Relaxed structures: La2Pd4Pt2Al

A uniaxial stress strained La2Pd4Pt2Al along [001]. Positive strain is tensile. Indices refer to the conventional cell of the ordered crystal (C2/m). The atoms and the rest of the lattice relaxed, so that the only stress is the imposed one.

La2Pd4Pt2Al (C2/m), +1.2% uniaxial strain along [001], relaxed in r2SCAN (VASP):
{"group": "C2/m", "cell": {"a": 9.861, "b": 5.732, "c": 6.296, "beta": 104.7}, "sites": [["Al", "2a", 0, 0, 0], ["La", "4i", 0.1431, 0.5, 0.8349], ["Pd", "8j", 0.1335, 0.2548, 0.3158], ["Pt", "4i", 0.1221, 0, 0.6986]]}

La2Pd4Pt2Al (C2/m), +1.2% uniaxial strain along [001], relaxed in PBEsol (VASP):
{"group": "C2/m", "cell": {"a": 9.74, "b": 5.674, "c": 6.255, "beta": 104.73}, "sites": [["Al", "2a", 0, 0, 0], ["La", "4i", 0.143, 0.5, 0.835], ["Pd", "8j", 0.1336, 0.2554, 0.3176], ["Pt", "4i", 0.1218, 0, 0.6957]]}

La2Pd4Pt2Al (C2/m), +2.4% uniaxial strain along [001], relaxed in r2SCAN (VASP):
{"group": "C2/m", "cell": {"a": 9.846, "b": 5.71, "c": 6.371, "beta": 105.15}, "sites": [["Al", "2a", 0, 0, 0], ["La", "4i", 0.1424, 0.5, 0.8358], ["Pd", "8j", 0.1346, 0.2538, 0.3155], ["Pt", "4i", 0.1206, 0, 0.698]]}

La2Pd4Pt2Al (C2/m), +2.4% uniaxial strain along [001], relaxed in PBEsol (VASP):
{"group": "C2/m", "cell": {"a": 9.725, "b": 5.652, "c": 6.329, "beta": 105.13}, "sites": [["Al", "2a", 0, 0, 0], ["La", "4i", 0.1425, 0.5, 0.836], ["Pd", "8j", 0.1346, 0.2543, 0.3176], ["Pt", "4i", 0.1206, 0, 0.6952]]}

La2Pd4Pt2Al (C2/m), +3.6% uniaxial strain along [001], relaxed in r2SCAN (VASP):
{"group": "C2/m", "cell": {"a": 9.833, "b": 5.69, "c": 6.445, "beta": 105.6}, "sites": [["Al", "2a", 0, 0, 0], ["La", "4i", 0.1418, 0.5, 0.8367], ["Pd", "8j", 0.1357, 0.2529, 0.3152], ["Pt", "4i", 0.1194, 0, 0.6977]]}

La2Pd4Pt2Al (C2/m), +3.6% uniaxial strain along [001], relaxed in PBEsol (VASP):
{"group": "C2/m", "cell": {"a": 9.711, "b": 5.632, "c": 6.403, "beta": 105.56}, "sites": [["Al", "2a", 0, 0, 0], ["La", "4i", 0.142, 0.5, 0.837], ["Pd", "8j", 0.1355, 0.2533, 0.3174], ["Pt", "4i", 0.1194, 0, 0.6947]]}

La2Pd4Pt2Al (C2/m), +3.6% uniaxial strain along [001], other dimensions held, relaxed in r2SCAN (VASP):
{"group": "C2/m", "cell": {"a": 9.899, "b": 5.757, "c": 6.445, "beta": 104.74}, "sites": [["Al", "2a", 0, 0, 0], ["La", "4i", 0.1425, 0.5, 0.8355], ["Pd", "8j", 0.1349, 0.2528, 0.315], ["Pt", "4i", 0.1202, 0, 0.6983]]}

La2Pd4Pt2Al (C2/m), +3.6% uniaxial strain along [001], other dimensions held, relaxed in PBEsol (VASP):
{"group": "C2/m", "cell": {"a": 9.777, "b": 5.699, "c": 6.403, "beta": 104.82}, "sites": [["Al", "2a", 0, 0, 0], ["La", "4i", 0.1422, 0.5, 0.8351], ["Pd", "8j", 0.1352, 0.2534, 0.3171], ["Pt", "4i", 0.1197, 0, 0.6945]]}
